Relaxed structures: RbKAgP

One point defect at a time was put into RbKAgP: P vacancy; Ag vacancy; Li interstitial. The perfect cell has 32 atoms. Its lattice was held, and the atoms relaxed.

RbKAgP (P21/m), relaxed in r2SCAN:
{"group": "P2_1/m", "cell": {"a": 6.26, "b": 6.01, "c": 6.523, "beta": 104.65}, "sites": [["Ag", "2a", 0, 0, 0], ["K", "2e", 0.1934, 0.75, 0.5177], ["P", "2e", 0.2335, 0.25, 0.2583], ["Rb", "2e", 0.4585, 0.25, 0.8127]]}

A neutral P vacancy in RbKAgP (P21/m), 32-atom cell, spin-polarized, relaxed in r2SCAN:
31
Lattice="-4.6401 6.0101 -6.2883 4.6401 6.0101 6.2883 7.8797 0 -6.348" pbc="T T T"
K 3.597 7.392 -9.321
Rb 4.773 4.508 -7.499
Ag 7.797 3.137 -6.398
Ag 7.797 5.878 -6.398
Ag 7.895 0.041 -6.311
Ag 1.61 6.02 -6.329
Ag 7.895 8.974 -6.311
Rb 4.715 1.509 -5.164
Rb 4.715 7.506 -5.164
Rb -1.537 7.458 -5.129
P 2.641 4.508 -4.701
P 8.922 10.518 -4.712
K -0.386 4.508 -3.254
K 5.87 4.508 -3.343
K 5.859 10.518 -3.312
K 1.997 1.525 -3.07
K 1.997 7.49 -3.07
K 8.237 7.634 -3.033
P 5.208 1.524 -1.666
P 5.208 7.491 -1.666
P -1.047 7.565 -1.648
Rb 3.128 4.508 -1.199
Rb 9.469 4.508 -1.174
Rb 3.177 10.518 -1.197
Ag 6.264 3.019 -0.039
Ag 6.264 5.997 -0.039
Ag 6.25 9.005 -0.04
Rb 3.103 7.568 1.16
P 7.347 4.508 1.584
K 4.453 4.508 3.128
P 3.593 7.46 4.641

A neutral P vacancy in RbKAgP (P21/m), 32-atom cell, spin-polarized, relaxed in PBEsol:
31
Lattice="-4.6111 5.9547 -6.1851 4.6111 5.9547 6.1851 7.8419 0 -6.2524" pbc="T T T"
K 3.556 7.325 -9.162
Rb 4.775 4.466 -7.387
Ag 7.777 3.106 -6.313
Ag 7.777 5.826 -6.313
Ag 7.855 0.033 -6.215
Ag 1.608 5.962 -6.227
Ag 7.855 8.899 -6.215
Rb 4.684 1.494 -5.082
Rb 4.684 7.438 -5.082
Rb -1.545 7.398 -5.041
P 2.66 4.466 -4.634
P 8.895 10.421 -4.638
K 5.865 4.466 -3.304
K 5.848 10.421 -3.274
K -0.355 4.466 -3.234
K 1.971 1.511 -3.009
K 1.971 7.421 -3.009
K 8.168 7.562 -2.977
P 5.161 1.506 -1.634
P 5.161 7.426 -1.634
P -1.047 7.482 -1.609
Rb 3.128 4.466 -1.195
Rb 9.419 4.466 -1.169
Rb 3.168 10.421 -1.178
Ag 6.226 2.988 -0.039
Ag 6.226 5.944 -0.039
Ag 6.22 8.925 -0.041
Rb 3.066 7.489 1.144
P 7.315 4.466 1.552
K 4.431 4.466 3.051
P 3.564 7.405 4.576

A neutral Ag vacancy in RbKAgP (P21/m), 32-atom cell, relaxed in r2SCAN:
{"group": "P-1", "cell": {"a": 9.859, "b": 9.859, "c": 10.119, "alpha": 88.07, "beta": 88.07, "gamma": 75.12}, "sites": [["Ag", "1b", 0, 0, 0.5], ["Ag", "1c", 0, 0.5, 0], ["Ag", "1h", 0.5, 0.5, 0.5], ["Ag", "2i", 0.2502, 0.7502, 0.4983], ["Ag", "2i", 0.2539, 0.258, 0.0013], ["K", "2i", 0.052, 0.3023, 0.6611], ["K", "2i", 0.1992, 0.9476, 0.8361], ["K", "2i", 0.3003, 0.5576, 0.1642], ["K", "2i", 0.4467, 0.2027, 0.3401], ["P", "2i", 0.0086, 0.2496, 0.9867], ["P", "2i", 0.2486, 0.9979, 0.51], ["P", "2i", 0.2517, 0.5021, 0.4888], ["P", "2i", 0.496, 0.2601, 0.0139], ["Rb", "2i", 0.0578, 0.3069, 0.3228], ["Rb", "2i", 0.2045, 0.9455, 0.1708], ["Rb", "2i", 0.303, 0.5604, 0.8216], ["Rb", "2i", 0.4415, 0.1919, 0.6828]]}

A neutral Ag vacancy in RbKAgP (P21/m), 32-atom cell, relaxed in PBEsol:
{"group": "P-1", "cell": {"a": 9.746, "b": 9.746, "c": 10.029, "alpha": 88.53, "beta": 88.53, "gamma": 75.33}, "sites": [["Ag", "1b", 0, 0, 0.5], ["Ag", "1c", 0, 0.5, 0], ["Ag", "1h", 0.5, 0.5, 0.5], ["Ag", "2i", 0.2501, 0.7503, 0.4985], ["Ag", "2i", 0.2539, 0.2583, 0.0011], ["K", "2i", 0.0519, 0.3028, 0.664], ["K", "2i", 0.2007, 0.9485, 0.8346], ["K", "2i", 0.3008, 0.5571, 0.1658], ["K", "2i", 0.4468, 0.2028, 0.3366], ["P", "2i", 0.0083, 0.2491, 0.9886], ["P", "2i", 0.249, 0.9985, 0.5092], ["P", "2i", 0.2513, 0.5017, 0.4895], ["P", "2i", 0.4968, 0.2606, 0.0116], ["Rb", "2i", 0.0574, 0.3062, 0.324], ["Rb", "2i", 0.2035, 0.9456, 0.1708], ["Rb", "2i", 0.3023, 0.5602, 0.8222], ["Rb", "2i", 0.4421, 0.1934, 0.6807]]}

A neutral Li interstitial in RbKAgP (P21/m), 32-atom cell, relaxed in r2SCAN:
33
Lattice="-4.6401 6.0101 -6.2883 4.6401 6.0101 6.2883 7.8797 0 -6.348" pbc="T T T"
K 3.35 7.165 -9.361
Rb 4.797 4.454 -7.526
Ag 1.622 5.999 -6.357
Ag 7.812 8.967 -6.434
Ag 1.62 3.005 -6.318
Rb -1.505 7.221 -5.335
Rb 4.692 7.492 -5.194
Rb 4.721 1.604 -5.11
P 8.859 10.423 -4.779
P 2.667 4.528 -4.705
P 2.705 10.509 -4.683
P 9.014 4.549 -4.628
K -0.362 4.466 -3.26
K 5.819 10.411 -3.312
K 5.944 4.52 -3.25
K 1.935 7.501 -3.098
K 8.241 7.554 -3.088
K 2.061 1.609 -3.037
P 5.175 1.511 -1.665
P -1.135 7.471 -1.72
P -0.979 1.597 -1.569
P 5.213 7.492 -1.643
Rb 3.188 4.528 -1.154
Rb 3.159 10.417 -1.238
Rb 9.384 4.799 -1.013
Ag 0 0 0
Ag 6.26 3.005 -0.03
Ag 0 6.01 0
Ag 6.258 6.021 0.009
Ag 0.068 3.053 0.086
Rb 3.083 7.566 1.178
K 4.53 4.855 3.013
Li 2.32 3.005 3.144

A neutral Li interstitial in RbKAgP (P21/m), 32-atom cell, relaxed in PBEsol:
33
Lattice="-4.6111 5.9547 -6.1851 4.6111 5.9547 6.1851 7.8419 0 -6.2524" pbc="T T T"
K 3.324 7.108 -9.201
Rb 4.792 4.41 -7.405
Ag 1.613 5.943 -6.255
Ag 7.771 8.893 -6.343
Ag 1.615 2.977 -6.219
Rb -1.494 7.154 -5.244
Rb 4.658 7.422 -5.12
Rb 4.69 1.587 -5.03
P 8.83 10.328 -4.709
P 2.67 4.485 -4.633
P 8.968 4.524 -4.571
P 2.706 10.411 -4.613
K 5.807 10.315 -3.276
K -0.332 4.417 -3.213
K 5.928 4.48 -3.214
K 2.035 1.595 -2.976
K 1.914 7.429 -3.038
K 8.174 7.492 -3.039
P -1.126 7.385 -1.682
P 5.136 1.498 -1.639
P 5.171 7.424 -1.619
P -0.988 1.581 -1.543
Rb 3.152 10.322 -1.222
Rb 3.183 4.487 -1.133
Rb 9.336 4.755 -1.009
Ag 0 0 0
Ag 6.226 2.977 -0.034
Ag 0 5.955 0
Ag 6.229 5.966 0.003
Ag 0.071 3.017 0.09
Rb 3.05 7.499 1.153
K 4.518 4.801 2.948
Li 2.306 2.977 3.093
